Relaxed structures from a DFT study of Ge on Si's site in Si3N4 (P31c)

They can include metastable forms and reference structures, such as a clean host or a free molecule. Learned potentials proposed many of the starting structures, and made any amorphous part.

A periodic cell (GeN96Si71), relaxed in r2SCAN:
168
Lattice="0 13.4278 0 11.6288 6.7139 0 -3.8763 6.7139 -11.2395" pbc="T T T"
N -2.691 8.855 -11.027
N 1.251 11.318 -11.023
N -2.444 13.438 -11.012
N 5.303 13.397 -11.031
N 1.209 15.563 -11.026
N -2.627 18.018 -11.025
N 5.057 18.079 -11.018
N 1.422 20.121 -11.025
N 5.08 22.277 -11.023
N 2.717 9.34 -9.707
N -1.678 11.114 -9.708
N 2.852 13.123 -9.71
N -1.156 16.047 -9.713
N 2.182 17.827 -9.71
N -1.027 19.833 -9.709
N 6.726 19.834 -9.708
N 6.066 24.537 -9.711
Si 1.32 12.306 -9.598
Si 6.126 12.845 -9.602
Si -1.625 12.852 -9.598
N 0.005 13.428 -9.594
N 7.76 13.413 -9.598
Si 0.316 15.129 -9.6
Si 8.08 15.111 -9.582
N 6.607 16.004 -9.627
Si -2.555 19.009 -9.602
Si 5.183 19.034 -9.592
Si 2.243 19.563 -9.599
N 3.867 20.154 -9.585
Si 4.186 21.85 -9.596
N 0.005 8.948 -8.745
N 3.876 15.666 -8.736
N 7.754 22.375 -8.747
Si -0.221 7.261 -8.43
Si 1.574 9.604 -8.431
Si -1.343 9.984 -8.432
Si 3.658 13.976 -8.431
Si -2.303 16.313 -8.438
Si 5.443 16.316 -8.4
Si 2.523 16.702 -8.431
Si 7.534 20.689 -8.431
Si 6.404 23.412 -8.434
N -2.61 8.815 -8.209
N 1.208 11.291 -8.213
N -2.453 13.445 -8.214
N 5.301 13.445 -8.215
N 1.246 15.541 -8.214
N -2.665 18 -8.215
N 5.084 18.009 -8.21
N 1.421 20.16 -8.211
N 5.123 22.255 -8.213
N -1.024 7.012 -6.896
N 2.187 9.025 -6.9
N -1.159 10.804 -6.9
N 6.593 10.805 -6.901
N 2.849 13.73 -6.9
N -1.687 15.737 -6.909
N 6.048 15.734 -6.873
N 2.715 17.521 -6.898
N 6.724 20.443 -6.902
Si 2.246 7.291 -6.788
Si 0.313 11.724 -6.789
Si 8.066 11.723 -6.794
N 0 13.425 -6.786
N 7.752 13.424 -6.789
Si -1.629 14.003 -6.792
Si 6.12 14 -6.786
Si 1.318 14.547 -6.791
Si 9.074 14.541 -6.785
Si 4.187 18.439 -6.786
N 3.876 20.14 -6.783
Si 5.193 21.262 -6.79
N 3.874 11.186 -5.938
N 0.002 17.9 -5.939
N 7.749 17.894 -5.932
Si -0.219 6.158 -5.62
Si 2.524 10.152 -5.624
Si 5.446 10.534 -5.626
Si 3.653 12.873 -5.622
Si -1.35 16.867 -5.638
Si 6.396 16.863 -5.61
Si 1.572 17.247 -5.62
Si 9.323 17.241 -5.626
Si 7.528 19.583 -5.627
N 1.423 6.689 -5.402
N 5.083 8.847 -5.406
N 1.245 11.312 -5.405
N 8.999 11.311 -5.41
N 5.297 13.397 -5.403
N 1.208 15.559 -5.405
N 8.958 15.555 -5.404
N 5.116 18.021 -5.401
N 9.173 20.11 -5.412
N -1.168 2.611 -4.115
N -1.026 6.4 -4.087
N 2.715 9.329 -4.094
N 6.058 11.109 -4.093
N 2.846 13.119 -4.09
N 6.593 16.044 -4.081
N 2.183 17.824 -4.087
N 9.947 17.814 -4.099
N 6.716 19.828 -4.099
Si 2.244 6.131 -3.977
N 3.873 6.709 -3.976
Si 4.186 8.41 -3.983
Si 1.314 12.303 -3.981
Si 9.07 12.299 -3.982
Si 6.12 12.843 -3.979
N -0.007 13.422 -3.977
N 7.752 13.421 -3.979
Si 0.306 15.125 -3.985
Si 8.064 15.124 -3.979
Si 5.188 19.015 -3.981
Si 9.995 19.545 -3.993
N 7.733 8.937 -3.158
N 0.002 8.947 -3.129
N 3.875 15.663 -3.128
Si 9.301 9.589 -2.857
Si 7.523 7.249 -2.822
Si -0.221 7.262 -2.812
Si 1.573 9.6 -2.818
Si 6.391 9.977 -2.822
Si 3.651 13.977 -2.813
Si 5.445 16.317 -2.81
Si 2.523 16.695 -2.812
Si 10.28 16.695 -2.817
N 1.424 6.734 -2.591
N 5.113 8.822 -2.596
N 1.21 11.286 -2.598
N 8.954 11.279 -2.598
N 5.294 13.448 -2.596
N 1.239 15.537 -2.597
N 8.997 15.541 -2.597
N 5.088 18.005 -2.595
N 9.154 20.116 -2.61
N 9.918 8.952 -1.37
N 2.737 4.079 -1.278
N 6.725 7.019 -1.282
N 2.193 9.029 -1.286
N 6.583 10.803 -1.293
N 2.845 13.736 -1.278
N 10.6 13.747 -1.278
N 6.054 15.745 -1.275
N 10.471 17.515 -1.282
Si 4.197 5.011 -1.171
N 3.879 6.71 -1.166
Si 9.992 7.242 -1.2
Si 2.252 7.296 -1.17
Si 5.193 7.834 -1.171
Si 0.319 11.713 -1.171
Si 8.043 11.738 -1.185
N 0.001 13.41 -1.172
N 7.742 13.44 -1.183
Si 6.114 14.013 -1.173
Si 1.308 14.546 -1.172
Si 9.064 14.554 -1.172
N 0.064 4.532 -0.355
N 3.877 11.19 -0.318
N 7.753 17.902 -0.317
Si 1.593 3.826 -0.002
Si 7.531 6.161 -0.004
Ge 10.278 10.13 -0.022
Si 2.531 10.151 -0.007
Si 5.447 10.537 -0.006
Si 3.655 12.877 -0.003
Si 11.421 12.908 -0.001
Si 6.401 16.87 -0.001
Si 9.325 17.249 -0.004

A periodic cell (GeN96Si71, charge -2), relaxed in r2SCAN:
168
Lattice="0 13.4278 0 11.6288 6.7139 0 -3.8763 6.7139 -11.2395" pbc="T T T"
Si 2.517 23.586 -11.227
Si 5.446 23.969 -11.235
N 5.333 13.343 -11.063
N -2.688 8.846 -11.015
N 1.251 11.327 -11.013
N -2.462 13.517 -10.982
N 1.205 15.562 -11.025
Ge 4.997 16.075 -11.023
N -2.622 18.013 -11.021
N 5.008 18.078 -11.014
N 1.428 20.112 -11.016
N 5.07 22.286 -11.015
N 2.709 9.333 -9.699
N -1.704 11.122 -9.736
N 2.856 13.144 -9.702
N -1.151 16.059 -9.702
N 2.175 17.813 -9.686
N -1.025 19.827 -9.706
N 6.725 19.823 -9.719
N 6.065 24.534 -9.701
Si 1.318 12.318 -9.595
Si 6.129 12.846 -9.6
Si -1.647 12.851 -9.621
N -0.002 13.431 -9.588
N 7.751 13.426 -9.608
Si 0.313 15.129 -9.596
Si 7.971 15.169 -9.637
N 6.45 15.919 -9.601
Si -2.567 19.026 -9.607
Si 5.207 18.988 -9.618
Si 2.259 19.555 -9.591
N 3.878 20.146 -9.564
Si 4.184 21.837 -9.591
N -0.018 8.954 -8.753
N 7.75 22.375 -8.743
Si -1.388 9.99 -8.476
N 3.859 15.673 -8.543
Si 7.527 20.676 -8.459
Si -0.229 7.267 -8.435
Si 1.553 9.604 -8.435
Si 3.65 13.97 -8.391
Si -2.309 16.317 -8.436
Si 2.503 16.712 -8.379
Si 6.401 23.408 -8.43
Si 5.46 16.317 -8.305
N -2.67 8.837 -8.237
N 1.208 11.294 -8.213
N -2.457 13.445 -8.215
N 5.286 13.42 -8.197
N 1.228 15.54 -8.198
N -2.675 18.005 -8.221
N 5.088 18.013 -8.176
N 1.415 20.166 -8.214
N 5.115 22.262 -8.206
N -1.044 7.028 -6.904
N 2.169 9.025 -6.9
N -1.172 10.798 -6.921
N 6.591 10.802 -6.896
N 2.817 13.693 -6.88
N -1.695 15.74 -6.902
N 2.687 17.566 -6.869
N 6.722 20.444 -6.91
Si 2.234 7.291 -6.785
Si 0.299 11.717 -6.795
Si 8.064 11.722 -6.795
N -0.013 13.42 -6.782
N 7.742 13.419 -6.792
Si -1.642 14.003 -6.8
Si 6.113 13.99 -6.774
Si 1.302 14.543 -6.778
Si 9.045 14.559 -6.818
N 6.062 15.724 -6.796
Si 4.182 18.453 -6.773
N 3.868 20.153 -6.767
Si 5.194 21.262 -6.791
N 3.87 11.177 -5.928
N -0.012 17.911 -5.934
N 7.744 17.898 -5.919
Si -0.236 6.172 -5.621
Si 2.515 10.147 -5.625
Si 5.447 10.532 -5.618
Si 3.643 12.86 -5.608
Si -1.357 16.868 -5.626
Si 6.397 16.871 -5.566
Si 9.321 17.234 -5.64
Si 1.554 17.259 -5.6
Si 7.517 19.589 -5.628
N 1.411 6.694 -5.396
N 5.088 8.844 -5.403
N 1.238 11.309 -5.407
N 8.995 11.316 -5.411
N 5.287 13.384 -5.393
N 1.203 15.564 -5.4
N 8.944 15.553 -5.414
N 5.107 18.024 -5.384
N 9.163 20.111 -5.418
N -1.162 2.621 -4.105
N -1.035 6.408 -4.087
N 2.718 9.326 -4.097
N 6.061 11.108 -4.089
N 2.839 13.11 -4.079
N 2.169 17.83 -4.07
N 9.966 17.798 -4.122
N 6.706 19.845 -4.101
Si 2.234 6.138 -3.963
N 3.867 6.713 -3.969
Si 4.193 8.412 -3.978
Si 1.303 12.299 -3.977
Si 9.063 12.297 -3.976
Si 6.114 12.842 -3.966
N -0.015 13.42 -3.983
N 7.744 13.424 -3.983
Si 0.303 15.127 -3.971
Si 8.065 15.125 -3.976
N 6.599 16.055 -4.045
Si 5.184 19.022 -3.968
Si 9.989 19.529 -4.01
N 0.005 8.943 -3.135
N 7.76 8.939 -3.127
N 3.874 15.665 -3.138
Si 7.535 7.248 -2.819
Si -0.229 7.256 -2.794
Si 1.577 9.588 -2.817
Si 9.354 9.593 -2.788
Si 6.417 9.98 -2.811
Si 3.639 13.983 -2.804
Si 5.435 16.325 -2.793
Si 2.52 16.697 -2.792
Si 10.286 16.691 -2.823
N 1.427 6.76 -2.587
N 5.126 8.822 -2.595
N 1.209 11.273 -2.602
N 8.932 11.283 -2.608
N 5.287 13.455 -2.588
N 1.262 15.512 -2.604
N 8.997 15.553 -2.6
N 5.085 18.013 -2.583
N 9.134 20.031 -2.624
N 9.977 8.893 -1.379
N 2.748 4.045 -1.264
N 6.717 6.997 -1.289
Si 10.021 7.213 -1.257
N 2.205 9.038 -1.287
N 6.576 10.843 -1.305
N 2.847 13.742 -1.267
N 10.596 13.778 -1.272
N 6.033 15.749 -1.259
N 10.474 17.5 -1.281
Si 4.172 4.999 -1.156
N 3.873 6.709 -1.16
Si 5.192 7.827 -1.169
Si 0.327 11.695 -1.17
Si 8.071 11.77 -1.171
N 0.021 13.379 -1.189
N 7.741 13.47 -1.193
Si 6.114 14.015 -1.164
Si 9.073 14.566 -1.166
Si 2.239 7.301 -1.144
Si 1.293 14.558 -1.149
N 0.069 4.569 -0.509
N 3.887 11.191 -0.309
N 7.746 17.901 -0.302
Si 1.455 3.849 -0.049
Si 7.538 6.167 -0.002
Si 2.539 10.154 -0.002
Si 5.465 10.536 -0.004
Si 11.417 12.813 -0.037
Si 3.657 12.878 0

A periodic cell (GeN96Si71, charge -1, atomic moments summing to 0.6 μB), relaxed in r2SCAN:
168
Lattice="0 13.4278 0 11.6288 6.7139 0 -3.8763 6.7139 -11.2395" pbc="T T T"
Si 7.485 19.557 -11.228
N 5.313 13.414 -11.056
N -2.684 8.829 -11.019
N 1.236 11.324 -11.022
N -2.481 13.395 -11.021
N 1.207 15.562 -11.024
N -2.62 17.993 -11.016
N 5.049 18.291 -11.007
N 1.415 20.125 -11.021
N 5.066 22.284 -11.018
N 2.71 9.371 -9.703
N -1.702 11.103 -9.713
N 2.852 13.132 -9.712
N -1.155 16.039 -9.713
N 2.178 17.836 -9.704
N -1.027 19.829 -9.707
N 6.721 19.871 -9.679
N 6.06 24.549 -9.715
Si 1.315 12.315 -9.601
Si -1.646 12.837 -9.607
Si 6.126 12.863 -9.617
N -0.011 13.425 -9.594
N 7.762 13.411 -9.6
Si 0.316 15.123 -9.597
Si 8.07 15.117 -9.578
Si -2.557 19.008 -9.607
Si 5.172 19.099 -9.554
Si 2.235 19.575 -9.59
Si 4.172 21.879 -9.583
N 6.637 16.02 -9.543
N 3.837 20.203 -9.532
N 0.004 8.953 -8.745
N 3.879 15.681 -8.722
N 7.747 22.392 -8.742
Si -0.233 7.266 -8.426
Si 1.566 9.614 -8.429
Si -1.351 9.983 -8.439
Si 3.659 13.989 -8.432
Si -2.308 16.319 -8.448
Si 5.452 16.335 -8.378
Si 2.524 16.709 -8.427
Si 7.538 20.705 -8.424
Si 6.398 23.429 -8.432
N -2.599 8.804 -8.207
N 1.202 11.301 -8.214
N 5.297 13.448 -8.219
N -2.453 13.45 -8.215
N 1.248 15.54 -8.214
N -2.666 18.005 -8.215
N 5.073 18.03 -8.194
N 1.404 20.16 -8.202
N 5.116 22.28 -8.201
N -1.031 7.016 -6.889
N 2.182 9.031 -6.899
N -1.166 10.807 -6.906
N 6.588 10.817 -6.897
N 2.847 13.729 -6.901
N -1.687 15.741 -6.927
N 2.708 17.528 -6.891
N 6.722 20.46 -6.895
Si 2.238 7.295 -6.786
Si 0.307 11.726 -6.789
Si 8.061 11.733 -6.797
N -0.003 13.428 -6.783
N 7.744 13.431 -6.791
Si -1.632 14.008 -6.795
Si 6.112 14.006 -6.786
Si 1.317 14.55 -6.786
Si 9.068 14.543 -6.784
N 6.025 15.739 -6.839
Si 4.178 18.447 -6.775
N 3.87 20.15 -6.762
Si 5.188 21.273 -6.785
N 0.006 17.912 -5.962
N 3.871 11.187 -5.928
N 7.74 17.896 -5.926
Si -1.347 16.882 -5.672
Si -0.221 6.162 -5.618
Si 2.521 10.153 -5.621
Si 5.447 10.54 -5.617
Si 3.648 12.874 -5.62
Si 6.386 16.867 -5.59
Si 1.565 17.244 -5.619
Si 9.316 17.235 -5.634
Si 7.517 19.587 -5.625
N 1.418 6.698 -5.396
N 5.084 8.853 -5.398
N 1.241 11.312 -5.404
N 9 11.319 -5.421
N 5.294 13.39 -5.401
N 1.209 15.557 -5.402
N 8.946 15.553 -5.402
N 5.104 18.025 -5.388
N 9.166 20.107 -5.418
N -1.168 16.052 -4.175
N -1.03 6.392 -4.083
N 2.715 9.323 -4.095
N 6.066 11.106 -4.084
N 2.836 13.12 -4.09
N 6.592 16.049 -4.064
N 2.172 17.824 -4.085
N 9.961 17.795 -4.118
N 6.701 19.832 -4.099
Si 2.235 6.131 -3.973
N 3.864 6.713 -3.966
Si 4.189 8.412 -3.977
Si 1.305 12.299 -3.975
Si 9.067 12.286 -3.977
Si 6.116 12.842 -3.972
N -0.02 13.417 -3.974
N 7.75 13.416 -3.981
Si 0.286 15.128 -3.977
Si 8.06 15.12 -3.972
Si 5.176 19.019 -3.971
Si 9.985 19.524 -4.003
N -0.001 8.932 -3.13
N 7.752 8.917 -3.136
N 3.872 15.668 -3.127
Si 9.34 9.563 -2.875
Si -0.231 7.248 -2.799
Si 7.526 7.228 -2.816
Si 1.572 9.579 -2.819
Si 6.415 9.97 -2.812
Si 3.638 13.982 -2.812
Si 5.436 16.325 -2.801
Si 2.514 16.693 -2.808
Si 10.28 16.684 -2.825
N 1.413 6.725 -2.587
N 5.119 8.823 -2.592
N 1.214 11.263 -2.602
N 8.948 11.26 -2.598
N 5.283 13.455 -2.596
N 1.258 15.514 -2.611
N 8.996 15.54 -2.595
N 5.066 18.01 -2.584
N 9.117 20.007 -2.613
N 10.165 8.833 -1.587
N 2.695 4.082 -1.273
N 6.712 7.013 -1.282
Si 10.025 7.193 -1.264
N 2.187 9.016 -1.281
N 6.59 10.806 -1.286
N 2.842 13.732 -1.277
N 10.586 13.741 -1.272
N 6.036 15.758 -1.266
N 10.474 17.49 -1.284
Si 4.162 5.008 -1.161
N 3.861 6.711 -1.159
Si 2.226 7.279 -1.158
Si 5.183 7.83 -1.169
Si 0.331 11.675 -1.166
Si 8.045 11.763 -1.178
N 0.026 13.351 -1.169
N 7.717 13.466 -1.21
Si 6.099 14.025 -1.172
Si 1.291 14.535 -1.17
Si 9.055 14.552 -1.164
N -0.037 4.468 -0.31
N 3.881 11.187 -0.317
N 7.751 17.911 -0.317
Si 1.513 3.814 -0.005
Si 7.539 6.175 -0.008
Ge 10.061 10.03 -0.029
Si 2.541 10.14 -0.006
Si 5.455 10.537 -0.002
Si 3.651 12.876 -0.004
Si 6.393 16.887 0
Si 9.322 17.252 -0.006

A periodic cell (GeN48Si35), relaxed in HSE06:
84
Lattice="3.8763 -6.7139 5.6197 -7.7525 0 5.6197 -3.8763 -6.7139 -5.6197" pbc="T T T"
N -3.869 -6.725 -3.972
N -2.674 -8.865 -2.592
N -6.332 -6.684 -2.591
N -2.609 -4.605 -2.591
N -1.701 -11.176 -1.346
N -5.042 -9.332 -1.285
N -8.784 -6.403 -1.271
N -1.028 -6.4 -1.271
N -5.582 -4.395 -1.251
N -1.159 -2.618 -1.273
Si -3.58 -8.402 -1.178
N -3.883 -6.699 -1.175
Si -5.513 -6.127 -1.163
Si -2.558 -5.586 -1.162
Ge -1.349 -10.009 -0.013
Si -6.179 -9.597 0
Si -7.977 -7.264 0.005
Si -0.212 -7.243 0.003
Si -5.225 -3.267 0.012
Si -2.306 -2.884 0.004
N -2.68 -8.784 0.221
N -6.332 -6.741 0.219
N -2.676 -4.571 0.22
N -5.569 -9.025 1.537
N -8.782 -7.019 1.539
N -1.035 -7.022 1.53
N -5.035 -4.086 1.539
N -1.689 -2.312 1.535
N -1.151 -10.846 1.601
Si -10.308 -7.846 1.644
Si -2.573 -7.823 1.645
Si -5.512 -7.291 1.646
Si -3.567 -5.005 1.646
Si -1.63 -0.577 1.645
Si 0.324 -11.74 1.66
N -3.887 -6.701 1.656
N -3.876 -11.186 2.504
N -7.747 -4.476 2.502
N -0.013 -4.486 2.48
Si -4.101 -12.87 2.816
Si -2.309 -10.539 2.838
Si -5.224 -10.152 2.813
Si -7.976 -6.159 2.816
Si -0.229 -6.171 2.81
Si -6.179 -3.824 2.811
Si 1.556 -3.841 2.78
Si -9.091 -3.438 2.813
Si -1.354 -3.444 2.806
N -6.505 -11.312 3.027
N -2.667 -8.846 3.027
N -6.332 -6.687 3.031
N 1.404 -6.729 3.019
N -2.631 -4.601 3.029
N -6.548 -2.138 3.027
N -5.018 -9.34 4.346
N -1.029 -6.405 4.346
N -5.557 -4.396 4.337
Si 2.24 -6.175 4.43
Si -6.444 -12.305 4.451
Si -3.555 -8.411 4.454
N -3.875 -6.712 4.461
Si -5.503 -6.129 4.452
Si -2.56 -5.587 4.455
Si -7.434 -1.708 4.455
N -7.701 -8.908 5.282
N -0.001 -8.949 5.315
N -3.874 -2.234 5.31
Si -6.162 -9.6 5.621
Si -0.225 -7.264 5.625
Si -5.218 -3.273 5.611
N -6.571 -11.283 5.834
N -2.621 -8.814 5.84
N -6.323 -6.712 5.845
N 1.425 -6.744 5.834
N -2.672 -4.57 5.838
N -6.498 -2.117 5.836
N -5.544 -9.032 7.149
N -5.038 -4.095 7.137
N -1.028 -7.013 7.157
Si -2.559 -7.83 7.267
Si -5.505 -7.296 7.256
N -3.877 -6.71 7.272
Si -3.566 -5.008 7.263
N -3.875 -6.726 10.077

A periodic cell (GeN48Si35, charge -1, net moment 1 μB), relaxed in HSE06:
84
Lattice="3.8763 -6.7139 5.6197 -7.7525 0 5.6197 -3.8763 -6.7139 -5.6197" pbc="T T T"
N -3.856 -6.734 -3.977
N -2.665 -8.879 -2.587
N -6.337 -6.676 -2.598
N -2.584 -4.618 -2.586
N -1.446 -11.298 -1.566
N -5.029 -9.317 -1.28
N -8.78 -6.399 -1.276
N -1.037 -6.407 -1.265
N -1.148 -2.639 -1.277
Si -3.573 -8.366 -1.175
N -3.904 -6.662 -1.203
Si -5.523 -6.106 -1.169
Si -2.559 -5.583 -1.152
N -5.612 -4.375 -1.216
Ge -1.552 -10.101 -0.019
Si -6.169 -9.595 -0.001
Si -7.974 -7.259 -0.004
Si -0.268 -7.304 0.018
Si -5.228 -3.244 0.021
Si -2.298 -2.878 0.005
N -2.694 -8.569 0.235
N -6.333 -6.732 0.219
N -2.678 -4.559 0.228
N -5.573 -9.015 1.538
N -8.776 -7.033 1.534
N -5.026 -4.056 1.543
N -1.674 -2.304 1.535
Si -10.302 -7.862 1.646
N -1.044 -6.978 1.557
Si -1.62 -0.56 1.635
Si 0.323 -11.738 1.671
N -1.114 -10.834 1.689
Si -2.586 -7.752 1.684
Si -5.518 -7.277 1.652
N -3.917 -6.646 1.712
Si -3.565 -4.974 1.665
N -3.863 -11.165 2.513
N -7.741 -4.489 2.493
N 0.016 -4.49 2.508
Si -4.102 -12.851 2.813
Si -5.221 -10.145 2.816
Si -7.992 -6.169 2.824
Si -0.213 -6.177 2.825
Si 1.605 -3.86 2.76
Si -6.18 -3.833 2.801
Si -9.086 -3.45 2.801
Si -1.321 -3.435 2.815
Si -2.296 -10.513 2.86
N -6.474 -11.332 3.012
N -2.69 -8.821 3.043
N 1.373 -6.835 3.017
N -6.351 -6.696 3.037
N -2.614 -4.578 3.041
N -6.541 -2.151 3.021
N -5.559 -4.407 4.322
N -5.055 -9.331 4.353
N -1.032 -6.397 4.355
Si 2.281 -6.228 4.362
Si -6.454 -12.313 4.451
Si -3.585 -8.407 4.468
N -3.886 -6.702 4.481
Si -5.525 -6.143 4.46
Si -2.563 -5.579 4.463
Si -7.417 -1.74 4.458
N -7.787 -8.966 5.33
N 0.005 -8.935 5.322
N -3.858 -2.224 5.279
Si -6.233 -9.617 5.617
Si -0.209 -7.244 5.623
Si -5.196 -3.27 5.576
N -6.561 -11.312 5.843
N -2.629 -8.801 5.846
N -6.358 -6.753 5.834
N 1.447 -6.728 5.81
N -2.669 -4.566 5.846
N -6.481 -2.135 5.835
N -5.542 -9.059 7.13
N -5.029 -4.086 7.078
Si -5.524 -7.329 7.24
N -1.026 -7.002 7.155
Si -2.562 -7.821 7.272
N -3.895 -6.716 7.276
Si -3.58 -5.01 7.275
N -3.842 -6.78 10.077

A periodic cell (GeN48Si35, charge -2), relaxed in HSE06:
84
Lattice="3.8763 -6.7139 5.6197 -7.7525 0 5.6197 -3.8763 -6.7139 -5.6197" pbc="T T T"
N -3.858 -6.707 -3.994
N -2.687 -8.856 -2.61
N -6.334 -6.704 -2.581
N -2.653 -4.562 -2.624
N -1.635 -11.239 -1.373
N -5.038 -9.288 -1.304
N -8.793 -6.43 -1.254
N -1.029 -6.352 -1.285
N -1.145 -2.635 -1.295
Si -3.543 -8.363 -1.173
N -3.872 -6.664 -1.199
Si -5.5 -6.13 -1.16
Si -2.553 -5.549 -1.195
N -5.564 -4.395 -1.185
Si -6.145 -9.595 0.001
Si -7.963 -7.272 0.011
Si -0.208 -7.312 -0.042
Si -5.207 -3.255 0.046
Si -2.286 -2.871 -0.003
Ge -2.736 -10.769 0.214
N -2.73 -8.772 0.223
N -6.314 -6.754 0.223
N -2.674 -4.552 0.211
N -8.761 -7.029 1.54
N -1.027 -7.003 1.507
N -1.663 -2.309 1.529
Si 0.237 -11.678 1.605
N -1.287 -10.932 1.626
N -5.564 -9.032 1.556
Si -2.534 -7.852 1.614
Si -10.305 -7.833 1.642
Si -3.537 -5.01 1.649
N -5.007 -4.078 1.562
Si -1.607 -0.568 1.642
Si -5.482 -7.29 1.657
N -3.863 -6.697 1.671
N -7.745 -4.469 2.481
N 0.028 -4.482 2.499
N -3.87 -11.178 2.662
Si -4.099 -12.869 2.85
Si -7.97 -6.155 2.818
Si -0.208 -6.182 2.781
Si -6.176 -3.828 2.81
Si 1.619 -3.834 2.833
Si -9.11 -3.432 2.762
Si -1.308 -3.436 2.806
Si -2.281 -10.527 2.92
Si -5.224 -10.139 2.862
N -6.479 -11.333 3.021
N 1.393 -6.815 3.002
N -6.31 -6.649 3.022
N -2.597 -4.59 3.027
N -6.525 -2.139 3.018
N -2.64 -8.83 3.052
N -1.021 -6.419 4.327
N -5.545 -4.381 4.334
N -5.011 -9.322 4.366
Si 2.275 -6.208 4.357
Si -2.539 -5.585 4.449
Si -7.416 -1.727 4.445
Si -6.453 -12.296 4.47
Si -3.559 -8.404 4.46
N -3.864 -6.696 4.467
Si -5.501 -6.118 4.471
N -7.682 -8.849 5.133
N 0.011 -8.937 5.334
N -3.849 -2.238 5.311
Si -6.289 -9.564 5.572
Si -0.205 -7.243 5.617
Si -5.2 -3.269 5.616
N -6.555 -11.286 5.838
N -2.603 -8.799 5.848
N 1.469 -6.787 5.798
N -2.659 -4.567 5.834
N -6.478 -2.115 5.831
N -6.33 -6.622 5.866
N -5.543 -9.031 7.106
N -5.008 -4.069 7.142
Si -5.516 -7.307 7.216
N -1.012 -6.99 7.157
Si -2.551 -7.813 7.269
N -3.875 -6.706 7.267
Si -3.554 -5.004 7.267
N -3.849 -6.758 10.053

A periodic cell (GeN48Si35, charge +1, net moment 1 μB), relaxed in HSE06:
84
Lattice="3.8763 -6.7139 5.6197 -7.7525 0 5.6197 -3.8763 -6.7139 -5.6197" pbc="T T T"
N -3.869 -6.728 -3.971
N -2.662 -8.867 -2.587
N -6.329 -6.678 -2.592
N -2.61 -4.606 -2.585
N -1.689 -11.178 -1.359
N -5.044 -9.334 -1.289
N -8.784 -6.404 -1.277
N -1.031 -6.41 -1.282
N -5.577 -4.396 -1.252
N -1.161 -2.615 -1.272
Si -3.591 -8.399 -1.19
N -3.888 -6.7 -1.175
Si -5.519 -6.129 -1.158
Si -2.574 -5.587 -1.159
Ge -1.429 -10.055 0.006
Si -6.181 -9.597 -0.003
Si -7.979 -7.265 -0.001
Si -0.214 -7.146 0.024
Si -5.226 -3.266 0.012
Si -2.308 -2.883 0.006
N -2.69 -8.783 0.216
N -6.337 -6.74 0.223
N -2.671 -4.573 0.221
N -5.566 -9.023 1.532
N -8.784 -7.019 1.533
N -1.03 -7.037 1.539
N -5.035 -4.086 1.536
N -1.689 -2.312 1.534
N -1.135 -10.836 1.611
Si -10.306 -7.848 1.643
Si -2.59 -7.83 1.648
Si -5.512 -7.29 1.645
Si -3.569 -5.002 1.647
Si -1.63 -0.579 1.646
Si 0.338 -11.753 1.662
N -3.886 -6.7 1.656
N -3.873 -11.187 2.503
N -7.748 -4.471 2.501
N -0.016 -4.489 2.478
Si -4.098 -12.876 2.813
Si -5.224 -10.156 2.794
Si -7.975 -6.156 2.798
Si -0.224 -6.167 2.828
Si -6.175 -3.818 2.806
Si 1.554 -3.841 2.764
Si -9.092 -3.443 2.83
Si -1.358 -3.443 2.803
Si -2.312 -10.54 2.851
N -6.51 -11.303 3.032
N -2.668 -8.847 3.031
N -6.34 -6.696 3.036
N 1.405 -6.731 3.025
N -2.625 -4.609 3.027
N -6.557 -2.139 3.026
N -5.032 -9.33 4.334
N -1.031 -6.41 4.347
N -5.557 -4.394 4.33
Si -6.442 -12.317 4.443
Si 2.246 -6.188 4.435
Si -5.496 -6.119 4.442
Si -3.55 -8.399 4.455
N -3.874 -6.708 4.46
Si -2.558 -5.584 4.46
Si -7.431 -1.712 4.461
N -0.002 -8.949 5.313
N -3.874 -2.233 5.307
N -7.697 -8.9 5.384
Si -6.086 -9.65 5.639
Si -0.226 -7.266 5.628
Si -5.215 -3.273 5.607
N -6.561 -11.293 5.833
N -2.629 -8.819 5.841
N -6.321 -6.695 5.844
N 1.422 -6.739 5.837
N -2.669 -4.569 5.841
N -6.496 -2.122 5.84
N -5.038 -4.099 7.131
N -5.565 -9.024 7.155
N -1.029 -7.013 7.157
Si -2.556 -7.831 7.268
Si -5.501 -7.274 7.259
N -3.874 -6.71 7.272
Si -3.565 -5.007 7.261
N -3.873 -6.73 10.077
